Relaxed structures: AuCu3

In AuCu3, a fraction x of the Cu atoms was replaced by Ag. Every composition used one cell of 8 atoms with 6 of these sites, and the atoms and the lattice relaxed.

AuCu3 (Pm-3m), relaxed in r2SCAN:
{"group": "Pm-3m", "cell": {"a": 3.734}, "sites": [["Au", "1a", 0, 0, 0], ["Cu", "3c", 0, 0.5, 0.5]]}

AuCu3 (Pm-3m), relaxed in HISS:
{"group": "Pm-3m", "cell": {"a": 3.769}, "sites": [["Au", "1a", 0, 0, 0], ["Cu", "3c", 0, 0.5, 0.5]]}

AuCu3 (Pm-3m), relaxed in HSE06:
{"group": "Pm-3m", "cell": {"a": 3.772}, "sites": [["Au", "1a", 0, 0, 0], ["Cu", "3c", 0, 0.5, 0.5]]}

AuCu2Ag (P4/mmm), relaxed in r2SCAN:
{"group": "P4/mmm", "cell": {"a": 4.001, "c": 3.61}, "sites": [["Ag", "1c", 0.5, 0.5, 0], ["Au", "1a", 0, 0, 0], ["Cu", "2e", 0, 0.5, 0.5]]}

AuCu2Ag (P4/mmm), relaxed in HSE06:
{"group": "P4/mmm", "cell": {"a": 4.004, "c": 3.701}, "sites": [["Ag", "1c", 0.5, 0.5, 0], ["Au", "1a", 0, 0, 0], ["Cu", "2e", 0, 0.5, 0.5]]}

AuCuAg2 (P4/mmm), relaxed in r2SCAN:
{"group": "P4/mmm", "cell": {"a": 3.953, "c": 4.083}, "sites": [["Ag", "2e", 0, 0.5, 0.5], ["Au", "1a", 0, 0, 0], ["Cu", "1c", 0.5, 0.5, 0]]}

AuCuAg2 (P4/mmm), relaxed in PBEsol:
{"group": "P4/mmm", "cell": {"a": 3.918, "c": 4.031}, "sites": [["Ag", "2e", 0, 0.5, 0.5], ["Au", "1a", 0, 0, 0], ["Cu", "1c", 0.5, 0.5, 0]]}

AuCuAg2 (P4/mmm), relaxed in HISS:
{"group": "P4/mmm", "cell": {"a": 3.992, "c": 4.086}, "sites": [["Ag", "2e", 0, 0.5, 0.5], ["Au", "1a", 0, 0, 0], ["Cu", "1c", 0.5, 0.5, 0]]}

AuCuAg2 (P4/mmm), relaxed in HSE06:
{"group": "P4/mmm", "cell": {"a": 3.992, "c": 4.088}, "sites": [["Ag", "2e", 0, 0.5, 0.5], ["Au", "1a", 0, 0, 0], ["Cu", "1c", 0.5, 0.5, 0]]}

Au2CuAg5 (I4/mmm), relaxed in PBEsol:
{"group": "I4/mmm", "cell": {"a": 5.648, "c": 8.084}, "sites": [["Ag", "2a", 0, 0, 0], ["Ag", "8f", 0.25, 0.25, 0.25], ["Au", "4c", 0, 0.5, 0], ["Cu", "2b", 0, 0, 0.5]]}

Au2CuAg5 (I4/mmm), relaxed in HSE06:
{"group": "I4/mmm", "cell": {"a": 5.739, "c": 8.251}, "sites": [["Ag", "2a", 0, 0, 0], ["Ag", "8f", 0.25, 0.25, 0.25], ["Au", "4c", 0, 0.5, 0], ["Cu", "2b", 0, 0, 0.5]]}

AuAg3 (Pm-3m), relaxed in r2SCAN:
{"group": "Pm-3m", "cell": {"a": 4.106}, "sites": [["Ag", "3c", 0, 0.5, 0.5], ["Au", "1a", 0, 0, 0]]}

AuAg3 (Pm-3m), relaxed in HISS:
{"group": "Pm-3m", "cell": {"a": 4.131}, "sites": [["Ag", "3c", 0, 0.5, 0.5], ["Au", "1a", 0, 0, 0]]}

AuAg3 (Pm-3m), relaxed in HSE06:
{"group": "Pm-3m", "cell": {"a": 4.131}, "sites": [["Ag", "3c", 0, 0.5, 0.5], ["Au", "1a", 0, 0, 0]]}
